Computed properties of CuHV2O6 (R3)

This crystal was derived from LiHV2O6 (R3; itself made from LiNbO3 by substitution) by replacing Li by Cu.

Method
We optimised the atoms and lattice with plane-wave PBEsol in Quantum ESPRESSO, keeping the symmetry. For comparison we relaxed it with the machine-learned potential PET-MAD-S 1.6.

Computing times, on virtual CPUs of a shared server
Method | k-points | One run
PBEsol (Quantum ESPRESSO) | 6×6×6 | 2.8 min on 2 CPUs
PET-MAD-S 1.6 | n/a | under 1 s on 1 CPU
One run is the wall time to compute the 10-atom cell from scratch, at fixed geometry with those k-points, plus any analysis of its bands, orbitals and charges, which differs between methods.

A machine-learned potential finds that this structure, once disturbed, distorts and gains at least 168 meV per atom. In PBEsol, the conduction edge lies off the points of symmetry and was only roughly located, which at times puts the electron mass 10% or more off. In PBEsol, the valence edge lies off the points of symmetry and was only roughly located, which at times puts the hole mass 10% or more off.

Properties
Band gap (eV): PBEsol gives 0.42
Formation energy (eV/atom): PBEsol gives −1.736
Volume per atom (Å³): PBEsol gives 9.05, PET-MAD-S 1.6 gives 9.21
Harmonic-mean electron mass (m_e): PBEsol gives 1.171
Harmonic-mean hole mass (m_e): PBEsol gives 1.31

In PBEsol the gap is nearly direct; the valence edge is mainly Cu d and O p; the conduction edge is mainly V d.

Stability
At 0 K, PET-MAD-S 1.6 finds it unstable, with imaginary vibration at the zone centre (down to 1484i cm⁻¹).

Structure
data_CuHV2O6
_symmetry_space_group_name_H-M 'R3'
_symmetry_Int_Tables_number 146
_cell_length_a 4.714
_cell_length_b 4.714
_cell_length_c 14.104
_cell_angle_alpha 90
_cell_angle_beta 90
_cell_angle_gamma 120
loop_
_atom_site_label
_atom_site_fract_x
_atom_site_fract_y
_atom_site_fract_z
H1 0 0 0.5855
Cu1 0 0 0.3539
O1 0.014 0.3425 0.2498
O2 0.3428 0.3183 0.0997
V1 0 0 0.1517
V2 0 0 0.8604

V has 6 O at 1.73 to 2.10 Å; Cu has 6 O at 2.00 to 2.16 Å; H has 3 O at 1.52 Å.